Computed properties of NaSnBr3 (Cmc21)

The starting structure is a calculated one from the Alexandria database (agm003707333).

Method
We optimised the atoms and lattice with plane-wave r2SCAN+rVV10 in our DFT code, keeping the symmetry. We then ran the hybrid HSE06 (VASP) on the result. For comparison we relaxed it with rVV10 (our DFT code).

Computing times, on virtual CPUs of a shared AMD EPYC server
Method | k-points | One run
r2SCAN+rVV10 (our DFT code) | 6×3×6 | 84 s on 1 CPU
rVV10 (our DFT code) | 6×3×6 | 45 s on 1 CPU
GLLB-SC (GPAW) | 6×3×6 | not given
LC-ωPBE (our DFT code) | 3×2×3 | 2.1 min on 1 CPU
HSE06 (VASP) | 3×2×3 | not given
One run is the wall time to compute the 10-atom cell from scratch, at fixed geometry with those k-points, plus any analysis of its bands, orbitals and charges, which differs between methods.

The formation energy's elemental references include the Br2 molecule.

Structure
The crystal is orthorhombic (Cmc21). Its primitive cell in extended XYZ format, in Å:
10
Lattice="0 -4.2579 0 -7.2577 0 0 0 -2.129 -10.2195" pbc="T T T"
Na -3.636 -2.129 -6.965
Na -0.007 -4.258 -3.254
Br -6.07 -2.129 -8.709
Br -2.441 -4.258 -1.51
Br -1.158 -2.129 -5.135
Br -4.787 -4.258 -5.085
Br -6.044 -2.129 -1.713
Br -2.415 -4.258 -8.507
Sn -3.663 -2.129 -3.009
Sn -0.035 -4.258 -7.21

Properties
Method | Band gap (eV) | Formation energy (eV/atom) | Volume per atom (Å³) | Harmonic-mean electron mass (m_e)
r2SCAN+rVV10 | 2.57 | −1.356 | 31.58 | 0.585
HSE06 | 3.02 | n/a | n/a | n/a
rVV10 | 2.20 | −1.336 | 32.11 | 0.570

In r2SCAN+rVV10 the gap is indirect; the valence edge is mainly Br p and Sn s; the conduction edge is mainly Sn p. LC-ωPBE typically makes a semiconductor's gap 4.5 eV too wide. The hybrid LC-ωPBE in our DFT code disagrees on the band gap, giving 7.38 eV. HLE16 in the program VASP disagrees on the harmonic-mean electron mass, giving 0.982 m_e.

Stability
At 0 K, r2SCAN+rVV10 finds no imaginary vibration at the zone centre, though rVV10 finds it unstable against strain.